Computed properties of Nb2Mo3S7Se3 (Cm)

The starting structure is that of MoS2 (R3m), with 3/10 of the S replaced by Se and 2/5 of the Mo replaced by Nb in one ordered arrangement.

The geometry is from r2SCAN+D3(BJ) (our DFT code, 500 eV cutoff) under symmetry constraints. Single-point runs followed with the hybrid HSE06+D3(BJ) (our DFT code). Values from rVV10 (our DFT code) follow a separate relaxation.

Computing times, on virtual CPUs of a shared Intel Xeon server
Method | k-points | One run
r2SCAN+D3(BJ) (our DFT code) | 9×9×9 | 94 s on 16 CPUs
r2SCAN+D3(BJ) (VASP) | 9×9×9 | not given
rVV10 (our DFT code) | 9×9×9 | 2.4 min on 12 CPUs
r2SCAN+rVV10 (our DFT code) | 9×9×9 | 4.2 min on 8 CPUs
HSE06+D3(BJ) (our DFT code) | 9×9×9 | 6.3 min on 16 CPUs
One run is the wall time to compute the 15-atom cell from scratch, at fixed geometry with those k-points, plus any analysis of its bands, orbitals and charges, which differs between methods.

The formation energy's elemental references include the S8 molecule. HSE06+D3(BJ) tends to make a metal's bands too wide and its moments too large, so a GGA is often nearer to measurement. The density of states is a broadened average over interpolated bands, and can be 20% or more from the value at the Fermi level itself.

The crystal is monoclinic (Cm). Its primitive cell in fractional coordinates:
a, b, c = 3.276, 6.454, 14.299 Å; α, β, γ = 80.1°, 96.58°, 104.7°
S 0.194 0.2633 0.1248
S 0.9549 0.7552 0.1545
S 0.7816 0.2431 0.3201
S 0.379 0.2433 0.5148
S 0.9844 0.2596 0.7092
S 0.7487 0.7525 0.7449
S 0.5827 0.2514 0.914
Se 0.5393 0.7286 0.3499
Se 0.1393 0.7279 0.5506
Se 0.3442 0.7383 0.9501
Nb 0.0116 0.0128 0.0104
Nb 0.3998 0.0081 0.7915
Mo 0.6038 0.0061 0.2015
Mo 0.1993 0.9983 0.4002
Mo 0.7994 0.0015 0.5974

Formation energy (eV/atom): r2SCAN+D3(BJ) gives −1.063, rVV10 gives −0.939
Volume per atom (Å³): r2SCAN+D3(BJ) gives 19.15, rVV10 gives 19.85
Density of states within 0.4 eV of E_F (states/eV per atom): r2SCAN+D3(BJ) gives 0.24, HSE06+D3(BJ) gives 0.16, rVV10 gives 0.30

It has no band gap in r2SCAN+D3(BJ). It has none in HSE06+D3(BJ) either.